Relaxed structures: CsI3

In CsI3, one I atom in 24 (4-fold site) was replaced by S or Te. All runs used one cell of 32 atoms, in which the atoms and the lattice relaxed.

CsI3 (Pnma), relaxed in PBEsol (Quantum ESPRESSO):
{"group": "Pnma", "cell": {"a": 10.827, "b": 6.779, "c": 10.075}, "sites": [["Cs", "4c", 0.1758, 0.75, 0.5317], ["I", "4c", 0.0725, 0.25, 0.7577], ["I", "4c", 0.1277, 0.75, 0.0552], ["I", "4c", 0.1636, 0.25, 0.3611]]}

S substituting for I (4-fold site) in CsI3 (Pnma), 1 in 24, spin-polarized, relaxed in PBEsol (Quantum ESPRESSO):
32
Lattice="-0.0828 6.8012 10.2351 -0.0828 -6.8012 10.2351 10.6181 -6.8012 -0.0863" pbc="T T T"
I 7.002 -5.101 1.18
I 4.557 -1.709 2.558
I 6.672 -1.729 4.497
Cs 8.695 -5.101 4.602
Cs 1.963 -1.661 5.416
I 3.949 -5.101 5.692
S 3.167 1.7 5.971
I 8.907 -8.463 6.482
I 8.907 -1.739 6.482
I 6.132 -5.101 7.562
I 0.973 1.7 7.645
I 0.773 -5.101 7.72
I 3.491 -1.708 8.85
I 9.18 -11.902 9.451
I 9.39 -5.101 9.535
Cs 7.185 -8.444 9.826
Cs 7.185 -1.758 9.826
Cs 3.423 -5.101 10.553
Cs 3.244 1.7 10.668
I 1.258 -1.756 10.832
I 1.258 5.157 10.832
I 7.081 -5.101 11.606
I 9.752 -8.553 12.677
I 9.752 -1.649 12.677
I 4.474 -1.691 12.793
I 1.672 -5.101 13.894
I 1.581 1.7 13.993
I 6.589 -1.671 14.732
Cs 8.549 -5.101 15.092
Cs 1.88 -1.74 15.651
I 5.275 -5.101 17.528
I 3.409 -1.693 19.085

Te substituting for I (4-fold site) in CsI3 (Pnma), 1 in 24, spin-polarized, relaxed in PBEsol (Quantum ESPRESSO) (doubtful):
32
Lattice="0.0104 6.8033 10.2103 0.0104 -6.8033 10.2103 10.6828 -6.8033 0.0108" pbc="T T T"
I 7.127 -5.102 1.429
I 4.565 -1.656 2.615
I 6.693 -1.683 4.541
Cs 8.782 -5.102 4.785
Cs 1.902 -1.738 5.415
I 4.021 -5.102 5.691
I 8.933 -8.505 6.523
I 8.933 -1.7 6.523
I 6.169 -5.102 7.597
I 1.174 1.701 7.633
I 0.794 -5.102 7.701
I 3.603 -1.693 8.807
I 9.362 -11.906 9.649
I 9.477 -5.102 9.569
Cs 7.283 -8.509 9.884
Cs 7.283 -1.696 9.884
Cs 3.463 -5.102 10.485
Cs 3.485 1.701 10.672
I 1.376 -1.696 10.792
I 1.376 5.097 10.792
I 7.151 -5.102 11.578
I 9.912 -8.475 12.713
I 9.912 -1.73 12.713
I 4.575 -1.746 12.826
I 1.693 -5.102 13.787
I 1.759 1.701 13.946
I 6.704 -1.718 14.752
Cs 8.76 -5.102 15.03
Cs 1.913 -1.664 15.625
Te 3.573 -5.102 16.093
I 5.89 -5.102 17.834
I 3.614 -1.709 19.018

Te substituting for I (4-fold site) in CsI3 (Pnma), 1 in 24, spin-polarized, relaxed in r2SCAN (VASP) (doubtful: the result may have an error that comes from the set-up or the analysis):
32
Lattice="0.0315 7.0066 10.472 0.0315 -7.0066 10.472 10.941 -7.0066 0.0329" pbc="T T T"
I 7.305 -5.255 1.473
I 4.726 -1.693 2.748
I 6.846 -1.726 4.704
Cs 8.979 -5.255 4.924
Cs 1.959 -1.802 5.571
I 4.138 -5.255 5.829
I 9.131 -8.76 6.684
I 9.131 -1.75 6.684
I 6.275 -5.255 7.761
I 1.349 1.752 7.784
I 0.764 -5.255 7.948
I 3.698 -1.766 9.064
I 9.765 -5.255 9.821
I 9.59 -12.262 9.94
Cs 7.502 -8.753 10.154
Cs 7.502 -1.757 10.154
Cs 3.548 -5.255 10.778
I 1.426 -1.748 11.044
Cs 3.578 1.752 10.978
I 1.426 5.252 11.044
I 7.377 -5.255 11.863
I 10.228 -8.719 13.017
I 10.228 -1.791 13.017
I 4.758 -1.81 13.22
I 1.742 -5.255 14.16
I 1.85 1.752 14.341
I 6.878 -1.777 15.176
Cs 8.987 -5.255 15.423
Cs 1.99 -1.702 16.043
Te 3.671 -5.255 16.481
I 5.984 -5.255 18.264
I 3.73 -1.737 19.536
